Relaxed structures: Ga6AlN7

One point defect at a time was put into Ga6AlN7: N vacancy (site 3 of 7); N vacancy (site 5 of 7); N interstitial. The perfect cell has 28 atoms. Its lattice was held, and the atoms relaxed.

Ga6AlN7 (Cm), relaxed in r2SCAN:
{"group": "Cm", "cell": {"a": 13.801, "b": 3.168, "c": 7.758, "beta": 111.98}, "sites": [["Al", "2a", 0.357, 0.5, 0.5716], ["Ga", "2a", 0.07, 0.5, 0.7139], ["Ga", "2a", 0.1445, 0, 0.4291], ["Ga", "2a", 0.215, 0.5, 0.143], ["Ga", "2a", 0.2857, 0, 0.8547], ["Ga", "2a", 0.4285, 0, 0.2881], ["Ga", "2a", 0.4994, 0.5, 0.9996], ["N", "2a", 0.0725, 0.5, 0.465], ["N", "2a", 0.1427, 0, 0.1772], ["N", "2a", 0.2138, 0.5, 0.8913], ["N", "2a", 0.2897, 0, 0.6051], ["N", "2a", 0.3572, 0.5, 0.328], ["N", "2a", 0.428, 0, 0.0372], ["N", "2a", 0.4961, 0.5, 0.7461]]}

Ga6AlN7 (Cm), relaxed in PBEsol:
{"group": "Cm", "cell": {"a": 13.803, "b": 3.169, "c": 7.76, "beta": 111.97}, "sites": [["Al", "2a", 0.3569, 0.5, 0.5716], ["Ga", "2a", 0.07, 0.5, 0.714], ["Ga", "2a", 0.1444, 0, 0.4291], ["Ga", "2a", 0.215, 0.5, 0.143], ["Ga", "2a", 0.2857, 0, 0.8548], ["Ga", "2a", 0.4285, 0, 0.288], ["Ga", "2a", 0.4994, 0.5, 0.9997], ["N", "2a", 0.0725, 0.5, 0.4649], ["N", "2a", 0.1427, 0, 0.1773], ["N", "2a", 0.2138, 0.5, 0.8914], ["N", "2a", 0.2895, 0, 0.6052], ["N", "2a", 0.3572, 0.5, 0.3276], ["N", "2a", 0.428, 0, 0.0372], ["N", "2a", 0.4963, 0.5, 0.7463]]}

Ga6AlN7 (Cm), relaxed in r2SCAN+D3(BJ):
{"group": "Cm", "cell": {"a": 13.76, "b": 3.159, "c": 7.736, "beta": 111.97}, "sites": [["Al", "2a", 0.357, 0.5, 0.5716], ["Ga", "2a", 0.07, 0.5, 0.7139], ["Ga", "2a", 0.1445, 0, 0.4291], ["Ga", "2a", 0.215, 0.5, 0.143], ["Ga", "2a", 0.2857, 0, 0.8546], ["Ga", "2a", 0.4285, 0, 0.2881], ["Ga", "2a", 0.4994, 0.5, 0.9997], ["N", "2a", 0.0725, 0.5, 0.465], ["N", "2a", 0.1427, 0, 0.1772], ["N", "2a", 0.2138, 0.5, 0.8913], ["N", "2a", 0.2897, 0, 0.6051], ["N", "2a", 0.3572, 0.5, 0.328], ["N", "2a", 0.428, 0, 0.0372], ["N", "2a", 0.4961, 0.5, 0.7461]]}

A neutral N vacancy (site 3 of 7) in Ga6AlN7 (Cm), 28-atom cell, spin-polarized, relaxed in r2SCAN:
27
Lattice="0 -6.3359 0 6.9005 -1.584 0.0011 -2.9044 -3.168 7.1943" pbc="T T T"
Ga 0.003 -3.151 0.073
N 3.642 -6.332 0.787
N 3.642 -3.175 0.787
Ga 2.535 -4.752 1.038
Ga 2.547 -1.585 1.049
N -0.687 -6.339 1.823
Ga 5.144 -3.212 2.045
Ga 5.141 -6.295 2.063
N 1.744 -7.924 2.838
N 1.741 -4.753 2.829
Al 0.715 -6.337 3.082
Al 0.731 -3.172 3.069
N 4.342 -3.175 3.84
N 4.329 -6.342 3.852
Ga 3.247 -7.929 4.115
Ga 3.243 -4.754 4.105
N 0.017 -6.336 4.835
N 0.009 -3.164 4.809
Ga -1.091 -7.913 5.116
Ga -1.087 -4.755 5.113
N 2.548 -7.922 5.947
N 2.534 -4.751 5.914
Ga 1.444 -9.503 6.167
Ga 1.445 -6.337 6.17
N -1.806 -7.917 6.925
N -1.789 -4.737 6.923
Ga -2.901 -9.5 7.192

A neutral N vacancy (site 3 of 7) in Ga6AlN7 (Cm), 28-atom cell, spin-polarized, relaxed in PBEsol:
27
Lattice="0 -6.3385 0 6.9017 -1.5846 0.0012 -2.9047 -3.1692 7.1963" pbc="T T T"
Ga -0.01 -3.162 0.076
N 3.642 -6.334 0.783
N 3.645 -3.177 0.788
Ga 2.536 -4.753 1.039
Ga 2.548 -1.587 1.05
N -0.688 -6.339 1.821
Ga 5.147 -3.212 2.046
Ga 5.144 -6.297 2.051
N 1.749 -7.926 2.838
N 1.745 -4.754 2.83
Al 0.716 -6.339 3.084
Al 0.73 -3.171 3.073
N 4.339 -6.338 3.844
N 4.346 -3.174 3.841
Ga 3.253 -7.927 4.113
Ga 3.246 -4.753 4.105
N 0.014 -6.339 4.841
N 0.005 -3.167 4.816
Ga -1.092 -7.916 5.121
Ga -1.091 -4.759 5.12
N 2.548 -7.924 5.945
N 2.536 -4.753 5.914
Ga 1.445 -9.508 6.165
Ga 1.445 -6.339 6.171
N -1.81 -7.921 6.932
N -1.799 -4.748 6.934
Ga -2.902 -3.168 7.194

A neutral N vacancy (site 3 of 7) in Ga6AlN7 (Cm), 28-atom cell, spin-polarized, relaxed in r2SCAN+D3(BJ):
27
Lattice="0 -6.3175 0 6.8802 -1.5794 0.0011 -2.8958 -3.1587 7.1733" pbc="T T T"
Ga 0.001 -3.133 0.082
N 3.634 -6.313 0.786
N 3.633 -3.167 0.785
Ga 2.527 -4.739 1.035
Ga 2.542 -1.58 1.049
N -0.685 -6.322 1.818
Ga 5.134 -3.207 2.032
Ga 5.129 -6.275 2.061
N 1.738 -7.904 2.83
N 1.734 -4.739 2.82
Al 0.714 -6.32 3.073
Al 0.72 -3.165 3.052
N 4.313 -6.327 3.842
N 4.332 -3.17 3.824
Ga 3.237 -7.91 4.103
Ga 3.232 -4.742 4.092
N 0.017 -6.318 4.821
N 0.008 -3.153 4.793
Ga -1.09 -7.889 5.102
Ga -1.085 -4.74 5.098
N 2.543 -7.9 5.932
N 2.527 -4.737 5.896
Ga 1.439 -9.476 6.148
Ga 1.441 -6.319 6.15
N -1.805 -7.887 6.907
N -1.781 -4.719 6.903
Ga -2.892 -9.47 7.171

A neutral N vacancy (site 5 of 7) in Ga6AlN7 (Cm), 28-atom cell, relaxed in r2SCAN:
27
Lattice="0 -6.3359 0 6.9005 -1.584 0.0011 -2.9044 -3.168 7.1943" pbc="T T T"
N 3.647 -6.337 0.826
N 3.631 -3.168 0.777
Ga 2.535 -1.586 1.032
Ga 2.538 -4.751 1.055
N -0.682 -6.342 1.83
N -0.678 -3.162 1.834
Ga 5.109 -6.337 2.138
Ga 5.1 -3.168 2.056
N 1.759 -7.919 2.832
N 1.76 -4.756 2.848
Al 0.733 -6.338 3.082
Al 0.736 -3.168 3.091
N 4.345 -3.169 3.85
Ga 3.276 -7.889 4.099
Ga 3.279 -4.784 4.106
N 0.007 -6.337 4.825
N 0.013 -3.165 4.839
Ga -1.089 -7.919 5.127
Ga -1.119 -4.75 5.051
N 2.536 -7.918 5.914
N 2.538 -4.753 5.919
Ga 1.443 -9.506 6.179
Ga 1.436 -6.333 6.161
N -1.801 -7.921 6.933
N -1.809 -4.75 6.885
Ga -2.901 -9.501 7.193
Ga -2.9 -6.338 7.192

A neutral N vacancy (site 5 of 7) in Ga6AlN7 (Cm), 28-atom cell, relaxed in PBEsol:
27
Lattice="0 -6.3385 0 6.9017 -1.5846 0.0012 -2.9047 -3.1692 7.1963" pbc="T T T"
Ga 0.002 -6.335 0
N 3.647 -6.34 0.824
N 3.632 -3.169 0.776
Ga 2.535 -1.586 1.032
Ga 2.539 -4.753 1.053
N -0.687 -6.343 1.83
N -0.681 -3.164 1.834
Ga 5.104 -6.338 2.139
Ga 5.1 -3.169 2.057
N 1.764 -7.921 2.833
N 1.766 -4.758 2.849
Al 0.734 -6.34 3.084
Al 0.738 -3.17 3.092
N 4.347 -3.17 3.851
Ga 3.281 -7.889 4.099
Ga 3.285 -4.789 4.105
N 0.005 -6.339 4.83
N 0.011 -3.167 4.843
Ga -1.089 -7.922 5.129
Ga -1.122 -4.752 5.057
N 2.537 -7.92 5.914
N 2.54 -4.756 5.917
Ga 1.446 -9.511 6.178
Ga 1.437 -6.335 6.162
N -1.803 -7.924 6.936
N -1.812 -4.752 6.89
Ga -2.902 -6.341 7.195

A neutral N vacancy (site 5 of 7) in Ga6AlN7 (Cm), 28-atom cell, relaxed in r2SCAN+D3(BJ):
27
Lattice="0 -6.3175 0 6.8802 -1.5794 0.0011 -2.8958 -3.1587 7.1733" pbc="T T T"
N 3.64 -6.319 0.831
N 3.62 -3.159 0.774
Ga 2.526 -1.581 1.025
Ga 2.531 -4.738 1.053
N -0.68 -6.324 1.824
N -0.675 -3.152 1.829
Ga 5.096 -6.318 2.147
Ga 5.084 -3.159 2.051
N 1.753 -7.896 2.82
N 1.755 -4.742 2.841
Al 0.731 -6.32 3.073
Al 0.735 -3.159 3.083
N 4.33 -3.16 3.839
Ga 3.265 -7.862 4.085
Ga 3.269 -4.773 4.095
N 0.006 -6.319 4.811
N 0.016 -3.154 4.827
Ga -1.12 -4.735 5.022
Ga -1.086 -7.896 5.112
N 2.529 -7.895 5.897
N 2.53 -4.739 5.902
Ga 1.43 -6.315 6.142
Ga 1.44 -9.478 6.165
N -1.795 -7.899 6.914
N -1.804 -4.736 6.856
Ga -2.893 -9.473 7.172
Ga -2.891 -6.32 7.171

A neutral N interstitial in Ga6AlN7 (Cm), 28-atom cell, spin-polarized, relaxed in r2SCAN:
29
Lattice="0 -6.3359 0 6.9005 -1.584 0.0011 -2.9044 -3.168 7.1943" pbc="T T T"
Ga 0.038 -3.174 0.041
Ga 0.051 -0.041 0.007
N 3.753 -6.443 0.718
N 3.653 -3.175 0.733
Ga 2.718 -4.837 0.91
Ga 2.555 -1.611 1.043
N -0.654 -6.41 1.799
N 6.132 -4.708 1.804
Ga 5.187 -6.388 2.047
Ga 5.057 -3.15 2.033
N 2.256 -5.219 2.733
N 1.785 -7.976 2.844
N 1.073 -4.588 3.021
Al 0.742 -6.402 3.09
Al 0.517 -2.927 3.147
N 4.497 -6.444 3.859
N 4.403 -3.171 3.865
Ga 3.283 -7.946 4.103
Ga 3.502 -4.836 4.143
N 0.083 -6.405 4.876
N -0.019 -3.119 4.93
Ga -0.973 -4.803 5.141
Ga -1.088 -7.889 5.21
N 2.608 -7.954 5.917
N 2.627 -4.793 5.86
Ga 1.527 -9.552 6.109
Ga 1.527 -6.366 6.145
N -1.763 -4.782 6.925
N -1.782 -7.935 7.008

A neutral N interstitial in Ga6AlN7 (Cm), 28-atom cell, spin-polarized, relaxed in PBEsol:
29
Lattice="0 -6.3385 0 6.9017 -1.5846 0.0012 -2.9047 -3.1692 7.1963" pbc="T T T"
Ga 0.038 -3.176 0.043
Ga 0.051 -0.042 0.005
N 3.754 -6.446 0.718
N 3.652 -3.172 0.731
Ga 2.722 -4.837 0.907
Ga 2.554 -1.608 1.043
N -0.658 -6.416 1.795
N 6.129 -4.711 1.802
Ga 5.189 -6.391 2.047
Ga 5.055 -3.152 2.034
N 2.256 -5.215 2.733
N 1.79 -7.978 2.843
N 1.076 -4.592 3.024
Al 0.735 -6.408 3.091
Al 0.517 -2.929 3.149
N 4.499 -6.447 3.859
N 4.405 -3.169 3.868
Ga 3.282 -7.946 4.105
Ga 3.509 -4.836 4.143
N 0.082 -6.411 4.882
N -0.021 -3.123 4.936
Ga -0.971 -4.807 5.142
Ga -1.09 -7.893 5.215
N 2.609 -7.958 5.92
N 2.629 -4.795 5.858
Ga 1.529 -9.556 6.109
Ga 1.53 -6.368 6.147
N -1.764 -4.785 6.925
N -1.784 -7.939 7.014

A neutral N interstitial in Ga6AlN7 (Cm), 28-atom cell, spin-polarized, relaxed in r2SCAN+D3(BJ):
29
Lattice="0 -6.3175 0 6.8802 -1.5794 0.0011 -2.8958 -3.1587 7.1733" pbc="T T T"
Ga 0.037 -3.164 0.042
Ga 0.051 -0.041 0.006
N 3.743 -6.426 0.715
N 3.641 -3.165 0.731
Ga 2.71 -4.823 0.907
Ga 2.547 -1.605 1.041
N -0.651 -6.392 1.793
N 6.113 -4.694 1.798
Ga 5.172 -6.369 2.04
Ga 5.041 -3.14 2.028
N 2.251 -5.205 2.724
N 1.78 -7.954 2.835
N 1.07 -4.573 3.013
Al 0.74 -6.384 3.08
Al 0.513 -2.917 3.138
N 4.485 -6.426 3.847
N 4.389 -3.161 3.854
Ga 3.273 -7.922 4.091
Ga 3.493 -4.822 4.131
N 0.084 -6.387 4.861
N -0.02 -3.11 4.917
Ga -0.969 -4.789 5.126
Ga -1.087 -7.865 5.196
N 2.619 -4.779 5.842
N 2.601 -7.931 5.9
Ga 1.523 -9.524 6.09
Ga 1.523 -6.347 6.128
N -1.758 -4.768 6.904
N -1.778 -7.912 6.989
